Computed properties of MgZnSn2As4 (Aem2)

MgZnSn2As4 was derived from MgZnSn2As4 (I-4) by rearranging the Mg and Sn atoms into a pattern of space group Aem2.

We optimised the atoms and lattice with plane-wave r2SCAN in VASP, keeping the symmetry. We then ran the hybrid HSE06 (VASP) on the result. For comparison we relaxed it with PBEsol (VASP).

Computing times, on virtual CPUs of a shared Intel Xeon server
Method | k-points | One run
r2SCAN (VASP) | 4×4×3 | not given
r2SCAN (GPAW) | 4×4×3 | 7.4 min on 8 CPUs
PBEsol (VASP) | 4×4×3 | not given
MS-PBEl (VASP) | 4×4×3 | not given
mBJ (VASP) | 4×4×3 | not given
r2SCAN0 (VASP) | 2×2×2 | not given
HSE06 (VASP) | 2×2×2 | not given
One run is the wall time to compute the 16-atom cell from scratch, at fixed geometry with those k-points, plus any analysis of its bands, orbitals and charges, which differs between methods.

The crystal is orthorhombic (Aem2). Its primitive cell in POSCAR format:
MgZnSn2As4
1.0
-2.981 2.981 5.9716
2.981 -2.981 5.9716
5.9626 5.9626 0
Mg Sn Zn As
2 4 2 8
Direct
0.01 0.01 0
0.51 0.51 0
0.4911 0.4911 0.5
0.9911 0.9911 0.5
0.4992 0.9992 0.2423
0.9992 0.4992 0.7577
0.9997 0.4997 0.2436
0.4997 0.9997 0.7564
0.8796 0.3796 0.0106
0.3783 0.8783 0.5107
0.3605 0.3816 0.2435
0.8605 0.8816 0.7565
0.8783 0.3783 0.4893
0.3796 0.8796 0.9894
0.8816 0.8605 0.2435
0.3816 0.3605 0.7565

Property | Method and value
Band gap (eV) | r2SCAN gives 0.20, HSE06 gives 0.57, PBEsol gives 0.00
Formation energy (eV/atom) | r2SCAN gives −0.311, PBEsol gives −0.179
Volume per atom (Å³) | r2SCAN gives 26.54, PBEsol gives 26.40

The r2SCAN gap is so narrow that the bands may be crossed or inverted. r2SCAN0 typically makes a semiconductor's gap 0.7 eV too wide. The hybrid r2SCAN0 in the program VASP disagrees on the band gap, giving 1.43 eV.

At 0 K, the machine-learned potential SevenNet-0 finds no imaginary vibration at the zone centre. In r2SCAN another ordering, of space group C2, lies 24 meV/atom lower.